MoCrSi2 (P21)

The starting structure is that of CrSi (P2_13), with half of the Cr replaced by Mo in one ordered arrangement.

PBEsol: plane-wave DFT (VASP), gave the structure
PET-OMat-S: machine-learned potential, relaxed for itself

Computing times, on virtual CPUs of a shared server
Method | k-points | One run
PBEsol (VASP) | 8×8×8 | 4.8 min on 2 CPUs
PET-OMat-S | n/a | under 1 s on 1 CPU
One run is the wall time to compute the 8-atom cell from scratch, at fixed geometry with those k-points, plus any analysis of its bands, orbitals and charges, which differs between methods.

The density of states is a broadened average over interpolated bands, and can be 20% or more from the value at the Fermi level itself. The properties listed below are for a state with no moment on Cr.

The crystal is monoclinic (P21). Its primitive cell in JSON:
{"lattice_angstrom": [[4.7047, 0.0, 0.029], [0.0, 4.7167, 0.0], [0.029, 0.0, 4.7055]], "species": ["Si", "Si", "Si", "Si", "Cr", "Cr", "Mo", "Mo"], "fractional": [[0.1066, 0.848, 0.6405], [0.4061, 0.6494, 0.1695], [0.8934, 0.348, 0.3595], [0.5939, 0.1494, 0.8305], [0.3876, 0.1386, 0.3563], [0.6124, 0.6386, 0.6437], [0.114, 0.364, 0.8656], [0.886, 0.864, 0.1344]]}

Property | PBEsol | PET-OMat-S
Formation energy (eV/atom) | −0.362 | −0.290
Volume per atom (Å³) | 13.05 | 13.40
Bulk modulus (GPa) | n/a | 185
Density of states at E_F (states/eV per atom) | 0.89 | n/a

It has no band gap in PBEsol, and the states at the Fermi level are mainly Cr d and Mo d.

At 0 K, PET-OMat-S finds no imaginary vibration in a supercell of 64 atoms.